AuAg2S2 (C2/m)

The starting structure is a calculated one from the Alexandria database (agm003405291).

Structure relaxed by PBEsol in the program VASP. Relaxed separately: the machine-learned potential PET-OMat-S and r2SCAN (VASP).

Computing times, on virtual CPUs of a shared Intel Xeon server
Method | k-points | One run
PBEsol (VASP) | 7×7×5 | 3.2 min on 2 CPUs
r2SCAN-L (VASP) | 7×7×5 | 3.3 min on 2 CPUs
r2SCAN (VASP) | 7×7×5 | 2.4 min on 8 CPUs
HSE06 (VASP) | 6×6×6 | 87 min on 16 CPUs
PET-OMat-S | n/a | under 1 s on 1 CPU
One run is the wall time to compute the 10-atom cell from scratch, at fixed geometry with those k-points, plus any analysis of its bands, orbitals and charges, which differs between methods. HSE06 (VASP) takes its exact exchange from every second k-point along each axis.

A machine-learned potential finds that this structure, once disturbed, distorts and gains at least 17 meV per atom. The formation energy's elemental references include the S8 molecule. The density of states is a broadened average over interpolated bands, and can be 20% or more from the value at the Fermi level itself.

data_AuAg2S2
_symmetry_space_group_name_H-M 'C2/m'
_symmetry_Int_Tables_number 12
_cell_length_a 12.496
_cell_length_b 4.84
_cell_length_c 7.297
_cell_angle_alpha 90
_cell_angle_beta 111.13
_cell_angle_gamma 90
loop_
_atom_site_label
_atom_site_fract_x
_atom_site_fract_y
_atom_site_fract_z
S1 0.192 0 0.0845
S2 0.5456 0 0.2792
Ag1 0.0731 0 0.381
Ag2 0.6714 0 0.0885
Au1 0.3208 0 0.4047

Property | Method and value
Formation energy (eV/atom) | PBEsol gives −0.001, PET-OMat-S gives −0.033, r2SCAN gives −0.081
Volume per atom (Å³) | PBEsol gives 20.58, PET-OMat-S gives 23.42, r2SCAN gives 21.62
Density of states at E_F (states/eV per atom) | PBEsol gives 0.15, r2SCAN gives 0.14

It has no band gap in PBEsol, and the states at the Fermi level are mainly S p and Ag d. It has none in HSE06 either.

At 0 K, PET-OMat-S finds almost no stiffness against one strain.